Relaxed structures: ScGa2Al2N5

Biaxial strain was applied to ScGa2Al2N5 in the (0001) plane. Positive strain is tensile. Indices refer to the conventional cell of the ordered crystal (R3m). The atoms and the rest of the lattice relaxed, so that the only stress is the imposed one.

ScGa2Al2N5 (R3m), relaxed in HSE06:
{"group": "R3m", "cell": {"a": 3.189, "c": 39.368}, "sites": [["Al", "3a", 0, 0, 0.6015], ["Al", "3a", 0, 0, 0.9981], ["Ga", "3a", 0, 0, 0.2036], ["Ga", "3a", 0, 0, 0.3961], ["N", "3a", 0, 0, 0.1542], ["N", "3a", 0, 0, 0.3462], ["N", "3a", 0, 0, 0.5537], ["N", "3a", 0, 0, 0.7463], ["N", "3a", 0, 0, 0.9499], ["Sc", "3a", 0, 0, 0.8003]]}

ScGa2Al2N5 (R3m), relaxed in HSE12:
{"group": "R3m", "cell": {"a": 3.184, "c": 39.294}, "sites": [["Al", "3a", 0, 0, 0.6015], ["Al", "3a", 0, 0, 0.9981], ["Ga", "3a", 0, 0, 0.2037], ["Ga", "3a", 0, 0, 0.396], ["N", "3a", 0, 0, 0.1543], ["N", "3a", 0, 0, 0.3462], ["N", "3a", 0, 0, 0.5537], ["N", "3a", 0, 0, 0.7463], ["N", "3a", 0, 0, 0.9499], ["Sc", "3a", 0, 0, 0.8003]]}

ScGa2Al2N5 (R3m), -1% biaxial strain in the (0001) plane, relaxed in HSE06:
{"group": "R3m", "cell": {"a": 3.157, "c": 39.546}, "sites": [["Al", "3a", 0, 0, 0.6015], ["Al", "3a", 0, 0, 0.998], ["Ga", "3a", 0, 0, 0.2036], ["Ga", "3a", 0, 0, 0.3958], ["N", "3a", 0, 0, 0.1545], ["N", "3a", 0, 0, 0.3463], ["N", "3a", 0, 0, 0.5538], ["N", "3a", 0, 0, 0.7464], ["N", "3a", 0, 0, 0.9501], ["Sc", "3a", 0, 0, 0.8001]]}

ScGa2Al2N5 (R3m), -1% biaxial strain in the (0001) plane, relaxed in PBEsol:
{"group": "R3m", "cell": {"a": 3.157, "c": 39.569}, "sites": [["Al", "3a", 0, 0, 0.6015], ["Al", "3a", 0, 0, 0.9981], ["Ga", "3a", 0, 0, 0.2034], ["Ga", "3a", 0, 0, 0.396], ["N", "3a", 0, 0, 0.1544], ["N", "3a", 0, 0, 0.3464], ["N", "3a", 0, 0, 0.5537], ["N", "3a", 0, 0, 0.7465], ["N", "3a", 0, 0, 0.9501], ["Sc", "3a", 0, 0, 0.7999]]}

ScGa2Al2N5 (R3m), -1% biaxial strain in the (0001) plane, relaxed in r2SCAN:
{"group": "R3m", "cell": {"a": 3.158, "c": 39.599}, "sites": [["Al", "3a", 0, 0, 0.002], ["Al", "3a", 0, 0, 0.3985], ["Ga", "3a", 0, 0, 0.6042], ["Ga", "3a", 0, 0, 0.7964], ["N", "3a", 0, 0, 0.0499], ["N", "3a", 0, 0, 0.2537], ["N", "3a", 0, 0, 0.4461], ["N", "3a", 0, 0, 0.6538], ["N", "3a", 0, 0, 0.8454], ["Sc", "3a", 0, 0, 0.2]]}

ScGa2Al2N5 (R3m), -1% biaxial strain in the (0001) plane, relaxed in HSE12:
{"group": "R3m", "cell": {"a": 3.152, "c": 39.471}, "sites": [["Al", "3a", 0, 0, 0.002], ["Al", "3a", 0, 0, 0.3985], ["Ga", "3a", 0, 0, 0.6042], ["Ga", "3a", 0, 0, 0.7964], ["N", "3a", 0, 0, 0.0499], ["N", "3a", 0, 0, 0.2536], ["N", "3a", 0, 0, 0.4462], ["N", "3a", 0, 0, 0.6537], ["N", "3a", 0, 0, 0.8455], ["Sc", "3a", 0, 0, 0.1999]]}

ScGa2Al2N5 (R3m), -0.5% biaxial strain in the (0001) plane, relaxed in HSE06:
{"group": "R3m", "cell": {"a": 3.173, "c": 39.457}, "sites": [["Al", "3a", 0, 0, 0.6015], ["Al", "3a", 0, 0, 0.998], ["Ga", "3a", 0, 0, 0.2036], ["Ga", "3a", 0, 0, 0.396], ["N", "3a", 0, 0, 0.1544], ["N", "3a", 0, 0, 0.3462], ["N", "3a", 0, 0, 0.5538], ["N", "3a", 0, 0, 0.7464], ["N", "3a", 0, 0, 0.95], ["Sc", "3a", 0, 0, 0.8002]]}

ScGa2Al2N5 (R3m), -0.5% biaxial strain in the (0001) plane, relaxed in PBEsol:
{"group": "R3m", "cell": {"a": 3.173, "c": 39.474}, "sites": [["Al", "3a", 0, 0, 0.0018], ["Al", "3a", 0, 0, 0.3985], ["Ga", "3a", 0, 0, 0.6039], ["Ga", "3a", 0, 0, 0.7966], ["N", "3a", 0, 0, 0.05], ["N", "3a", 0, 0, 0.2535], ["N", "3a", 0, 0, 0.4464], ["N", "3a", 0, 0, 0.6536], ["N", "3a", 0, 0, 0.8457], ["Sc", "3a", 0, 0, 0.2]]}

ScGa2Al2N5 (R3m), -0.5% biaxial strain in the (0001) plane, relaxed in r2SCAN:
{"group": "R3m", "cell": {"a": 3.174, "c": 39.51}, "sites": [["Al", "3a", 0, 0, 0.0019], ["Al", "3a", 0, 0, 0.3985], ["Ga", "3a", 0, 0, 0.6041], ["Ga", "3a", 0, 0, 0.7964], ["N", "3a", 0, 0, 0.05], ["N", "3a", 0, 0, 0.2538], ["N", "3a", 0, 0, 0.4462], ["N", "3a", 0, 0, 0.6538], ["N", "3a", 0, 0, 0.8455], ["Sc", "3a", 0, 0, 0.1999]]}

ScGa2Al2N5 (R3m), -0.5% biaxial strain in the (0001) plane, relaxed in HSE12:
{"group": "R3m", "cell": {"a": 3.168, "c": 39.382}, "sites": [["Al", "3a", 0, 0, 0.6015], ["Al", "3a", 0, 0, 0.998], ["Ga", "3a", 0, 0, 0.2036], ["Ga", "3a", 0, 0, 0.3959], ["N", "3a", 0, 0, 0.1544], ["N", "3a", 0, 0, 0.3463], ["N", "3a", 0, 0, 0.5537], ["N", "3a", 0, 0, 0.7463], ["N", "3a", 0, 0, 0.95], ["Sc", "3a", 0, 0, 0.8002]]}

ScGa2Al2N5 (R3m), +0.5% biaxial strain in the (0001) plane, relaxed in HSE06:
{"group": "R3m", "cell": {"a": 3.205, "c": 39.279}, "sites": [["Al", "3a", 0, 0, 0.0019], ["Al", "3a", 0, 0, 0.3984], ["Ga", "3a", 0, 0, 0.6038], ["Ga", "3a", 0, 0, 0.7963], ["N", "3a", 0, 0, 0.0501], ["N", "3a", 0, 0, 0.2537], ["N", "3a", 0, 0, 0.4464], ["N", "3a", 0, 0, 0.6538], ["N", "3a", 0, 0, 0.8459], ["Sc", "3a", 0, 0, 0.1996]]}

ScGa2Al2N5 (R3m), +0.5% biaxial strain in the (0001) plane, relaxed in PBEsol:
{"group": "R3m", "cell": {"a": 3.205, "c": 39.285}, "sites": [["Al", "3a", 0, 0, 0.0017], ["Al", "3a", 0, 0, 0.3984], ["Ga", "3a", 0, 0, 0.6037], ["Ga", "3a", 0, 0, 0.7965], ["N", "3a", 0, 0, 0.0501], ["N", "3a", 0, 0, 0.2536], ["N", "3a", 0, 0, 0.4466], ["N", "3a", 0, 0, 0.6537], ["N", "3a", 0, 0, 0.846], ["Sc", "3a", 0, 0, 0.1998]]}

ScGa2Al2N5 (R3m), +0.5% biaxial strain in the (0001) plane, relaxed in r2SCAN:
{"group": "R3m", "cell": {"a": 3.206, "c": 39.332}, "sites": [["Al", "3a", 0, 0, 0.6016], ["Al", "3a", 0, 0, 0.9982], ["Ga", "3a", 0, 0, 0.2036], ["Ga", "3a", 0, 0, 0.3961], ["N", "3a", 0, 0, 0.1543], ["N", "3a", 0, 0, 0.3462], ["N", "3a", 0, 0, 0.5536], ["N", "3a", 0, 0, 0.7462], ["N", "3a", 0, 0, 0.9499], ["Sc", "3a", 0, 0, 0.8003]]}

ScGa2Al2N5 (R3m), +0.5% biaxial strain in the (0001) plane, relaxed in HSE12:
{"group": "R3m", "cell": {"a": 3.199, "c": 39.206}, "sites": [["Al", "3a", 0, 0, 0.6016], ["Al", "3a", 0, 0, 0.9981], ["Ga", "3a", 0, 0, 0.2037], ["Ga", "3a", 0, 0, 0.3961], ["N", "3a", 0, 0, 0.1542], ["N", "3a", 0, 0, 0.3462], ["N", "3a", 0, 0, 0.5536], ["N", "3a", 0, 0, 0.7463], ["N", "3a", 0, 0, 0.9499], ["Sc", "3a", 0, 0, 0.8004]]}

ScGa2Al2N5 (R3m), +1% biaxial strain in the (0001) plane, relaxed in HSE06:
{"group": "R3m", "cell": {"a": 3.221, "c": 39.191}, "sites": [["Al", "3a", 0, 0, 0.0018], ["Al", "3a", 0, 0, 0.3984], ["Ga", "3a", 0, 0, 0.6037], ["Ga", "3a", 0, 0, 0.7963], ["N", "3a", 0, 0, 0.0502], ["N", "3a", 0, 0, 0.2537], ["N", "3a", 0, 0, 0.4465], ["N", "3a", 0, 0, 0.6538], ["N", "3a", 0, 0, 0.846], ["Sc", "3a", 0, 0, 0.1995]]}

ScGa2Al2N5 (R3m), +1% biaxial strain in the (0001) plane, relaxed in PBEsol:
{"group": "R3m", "cell": {"a": 3.221, "c": 39.192}, "sites": [["Al", "3a", 0, 0, 0.6016], ["Al", "3a", 0, 0, 0.9984], ["Ga", "3a", 0, 0, 0.2035], ["Ga", "3a", 0, 0, 0.3964], ["N", "3a", 0, 0, 0.1539], ["N", "3a", 0, 0, 0.3463], ["N", "3a", 0, 0, 0.5533], ["N", "3a", 0, 0, 0.7464], ["N", "3a", 0, 0, 0.9498], ["Sc", "3a", 0, 0, 0.8004]]}

ScGa2Al2N5 (R3m), +1% biaxial strain in the (0001) plane, relaxed in r2SCAN:
{"group": "R3m", "cell": {"a": 3.222, "c": 39.243}, "sites": [["Al", "3a", 0, 0, 0.6016], ["Al", "3a", 0, 0, 0.9983], ["Ga", "3a", 0, 0, 0.2036], ["Ga", "3a", 0, 0, 0.3962], ["N", "3a", 0, 0, 0.1541], ["N", "3a", 0, 0, 0.3462], ["N", "3a", 0, 0, 0.5535], ["N", "3a", 0, 0, 0.7462], ["N", "3a", 0, 0, 0.9499], ["Sc", "3a", 0, 0, 0.8004]]}

ScGa2Al2N5 (R3m), +1% biaxial strain in the (0001) plane, relaxed in HSE12:
{"group": "R3m", "cell": {"a": 3.215, "c": 39.118}, "sites": [["Al", "3a", 0, 0, 0.0018], ["Al", "3a", 0, 0, 0.3984], ["Ga", "3a", 0, 0, 0.6038], ["Ga", "3a", 0, 0, 0.7963], ["N", "3a", 0, 0, 0.0502], ["N", "3a", 0, 0, 0.2537], ["N", "3a", 0, 0, 0.4465], ["N", "3a", 0, 0, 0.6538], ["N", "3a", 0, 0, 0.846], ["Sc", "3a", 0, 0, 0.1995]]}

ScGa2Al2N5 (R3m), +1% biaxial strain in the (0001) plane, other dimensions held, relaxed in HSE06:
{"group": "R3m", "cell": {"a": 3.221, "c": 39.368}, "sites": [["Al", "3a", 0, 0, 0.0018], ["Al", "3a", 0, 0, 0.3984], ["Ga", "3a", 0, 0, 0.6038], ["Ga", "3a", 0, 0, 0.7964], ["N", "3a", 0, 0, 0.0501], ["N", "3a", 0, 0, 0.2537], ["N", "3a", 0, 0, 0.4465], ["N", "3a", 0, 0, 0.6538], ["N", "3a", 0, 0, 0.8459], ["Sc", "3a", 0, 0, 0.1996]]}

ScGa2Al2N5 (R3m), +1% biaxial strain in the (0001) plane, other dimensions held, relaxed in PBEsol:
{"group": "R3m", "cell": {"a": 3.221, "c": 39.379}, "sites": [["Al", "3a", 0, 0, 0.6016], ["Al", "3a", 0, 0, 0.9983], ["Ga", "3a", 0, 0, 0.2034], ["Ga", "3a", 0, 0, 0.3964], ["N", "3a", 0, 0, 0.1539], ["N", "3a", 0, 0, 0.3463], ["N", "3a", 0, 0, 0.5534], ["N", "3a", 0, 0, 0.7464], ["N", "3a", 0, 0, 0.9499], ["Sc", "3a", 0, 0, 0.8003]]}

ScGa2Al2N5 (R3m), +1% biaxial strain in the (0001) plane, other dimensions held, relaxed in r2SCAN:
{"group": "R3m", "cell": {"a": 3.222, "c": 39.421}, "sites": [["Al", "3a", 0, 0, 0.6016], ["Al", "3a", 0, 0, 0.9982], ["Ga", "3a", 0, 0, 0.2036], ["Ga", "3a", 0, 0, 0.3962], ["N", "3a", 0, 0, 0.1542], ["N", "3a", 0, 0, 0.3462], ["N", "3a", 0, 0, 0.5536], ["N", "3a", 0, 0, 0.7462], ["N", "3a", 0, 0, 0.9499], ["Sc", "3a", 0, 0, 0.8004]]}

ScGa2Al2N5 (R3m), +1% biaxial strain in the (0001) plane, other dimensions held, relaxed in HSE12:
{"group": "R3m", "cell": {"a": 3.215, "c": 39.294}, "sites": [["Al", "3a", 0, 0, 0.0018], ["Al", "3a", 0, 0, 0.3985], ["Ga", "3a", 0, 0, 0.6038], ["Ga", "3a", 0, 0, 0.7963], ["N", "3a", 0, 0, 0.0501], ["N", "3a", 0, 0, 0.2537], ["N", "3a", 0, 0, 0.4465], ["N", "3a", 0, 0, 0.6538], ["N", "3a", 0, 0, 0.8459], ["Sc", "3a", 0, 0, 0.1995]]}
